NiPdCu2In2 (P-6m2)

NiPdCu2In2 was modelled from NiAgCu2In2 (P-6m2; itself made from Cu2In by substitution) by replacing Ag by Pd.

How was it computed?
The geometry is from PBE (VASP, 500 eV cutoff) under symmetry constraints. Values from the machine-learned potential PET-OMat-S follow a separate relaxation.

Computing times, on virtual CPUs of a shared server
Method | k-points | One run
PBE (VASP) | 10×10×7 | 3.5 min on 1 CPU
PET-OMat-S | n/a | under 1 s on 1 CPU
One run is the wall time to compute the 6-atom cell from scratch, at fixed geometry with those k-points, plus any analysis of its bands, orbitals and charges, which differs between methods.

A machine-learned potential finds that this structure, once disturbed, distorts and gains at least 40 meV per atom. The density of states is a broadened average over interpolated bands, and can be 20% or more from the value at the Fermi level itself. The properties listed below are for a state with no moment on Ni.

Where are the atoms?
The crystal is hexagonal (P-6m2). Its primitive cell in POSCAR format:
NiPdCu2In2
1.0
4.5054 0 0
-2.2527 3.9018 0
0 0 5.387
Ni Cu Pd In
1 2 1 2
Direct
0.3333 0.6667 0.5
0 0 0.7417
0 0 0.2583
0.6667 0.3333 0
0.6667 0.3333 0.5
0.3333 0.6667 0

What does the calculation predict?
Property | Method and value
Formation energy (eV/atom) | PBE gives −0.099, PET-OMat-S gives −0.100
Volume per atom (Å³) | PBE gives 15.78, PET-OMat-S gives 15.66
Density of states at E_F (states/eV per atom) | PBE gives 0.42

It has no band gap in PBE.

What is known of its stability?
At 0 K, PET-OMat-S finds it unstable against strain.